Crystal record: Pb2Cd2SSe3 (Pm)

The starting structure is that of PbSe (Fm-3m), with 1/4 of the Se replaced by S and 1/2 of the Pb replaced by Cd in one ordered arrangement.

We optimised the atoms and lattice with plane-wave PBE in VASP, keeping the symmetry. For comparison we relaxed it with the machine-learned potential MACE-MPA-0.

Computing times, on virtual CPUs of a shared server
Method | k-points | One run
PBE (VASP) | 4×6×4 | 3 min on 1 CPU
r2SCAN (VASP) | 4×6×4 | 3.4 min on 2 CPUs
MACE-MPA-0 | n/a | under 1 s on 1 CPU
One run is the wall time to compute the 8-atom cell from scratch, at fixed geometry with those k-points, plus any analysis of its bands, orbitals and charges, which differs between methods.

The formation energy's elemental references include the S8 molecule.

The crystal is monoclinic (Pm). Its primitive cell in extended XYZ format, in Å:
8
Lattice="7.2544 0 0.006 0 4.1937 0 -2.4124 0 6.8346" pbc="T T T"
S 3.627 2.097 4.941
Se 4.829 0 1.88
Se 1.214 2.097 1.833
Se 0.014 0 4.921
Cd 2.491 0 3.512
Cd 5.975 2.097 3.465
Pb 4.841 0 6.828
Pb 1.219 2.097 6.824

At 0 K, PBE finds no imaginary vibration at the zone centre.

Property | PBE | MACE-MPA-0
Formation energy (eV/atom) | −0.512 | −0.520
Bulk modulus (GPa) | 53 | 45
Shear modulus (GPa) | 21 | 17